Monoclinic MgHgZn3S3Te2 from first principles

This crystal was modelled from Cd2Zn3S3Te2 (Cm; itself made from ZnS by substitution) by replacing 50% of the Cd by Hg in an ordered pattern, then replacing Cd by Mg.

We optimised the atoms and lattice with plane-wave HSE06 in our DFT code, keeping the symmetry. For comparison we relaxed it with r2SCAN (our DFT code).

Computing times, on virtual CPUs of a shared AMD EPYC server
Method | k-points | One run
HSE06 (our DFT code) | 3×3×3 | 83 s on 1 CPU
r2SCAN (our DFT code) | 6×6×6 | 2.9 min on 1 CPU
r2SCAN+rVV10 (our DFT code) | 6×6×6 | 82 s on 1 CPU
r2SCANh (our DFT code) | 4×4×4 | 79 s on 4 CPUs
One run is the wall time to compute the 10-atom cell from scratch, at fixed geometry with those k-points, plus any analysis of its bands, orbitals and charges, which differs between methods. Semilocal runs correct the energies, forces and stresses of HSE06 (our DFT code) and r2SCANh (our DFT code) for a coarse k-mesh, and a single run's time leaves them out.

Spin-orbit coupling is left out of the properties listed below, though the crystal holds Hg and Te. The formation energy's elemental references include the S8 molecule. The HSE06 k-mesh is coarse, which can put its gap about 0.1 eV off.

The crystal is monoclinic (Cm). Its primitive cell in JSON:
{"lattice_angstrom": [[0.0, -4.1441, 0.0], [-6.8515, 2.0721, 0.0179], [-1.8455, 2.0721, -8.8091]], "species": ["S", "S", "S", "Zn", "Zn", "Zn", "Hg", "Mg", "Te", "Te"], "fractional": [[0.5954, 0.0608, 0.13], [0.8204, 0.6552, 0.9855], [0.3746, 0.4224, 0.3269], [0.003, 0.9947, 0.0112], [0.7895, 0.3801, 0.1989], [0.4014, 0.2288, 0.574], [0.5762, 0.7809, 0.3716], [0.2313, 0.6164, 0.8463], [0.0037, 0.2584, 0.749], [0.2045, 0.8523, 0.5567]]}

At 0 K, HSE06 finds no imaginary vibration at the zone centre.

Method | Band gap (eV) | Formation energy (eV/atom) | Volume per atom (Å³)
HSE06 | 1.37 | −0.767 | 25.03
r2SCAN | 0.94 | −0.762 | 24.77

In HSE06 the gap is indirect. optPBE-vdW typically makes a semiconductor's gap 1.0 eV too narrow. OptPBE-vdW in the program VASP disagrees on the band gap, giving 0.36 eV. VdW-DF-cx in the program VASP disagrees on the band gap, giving 0.45 eV.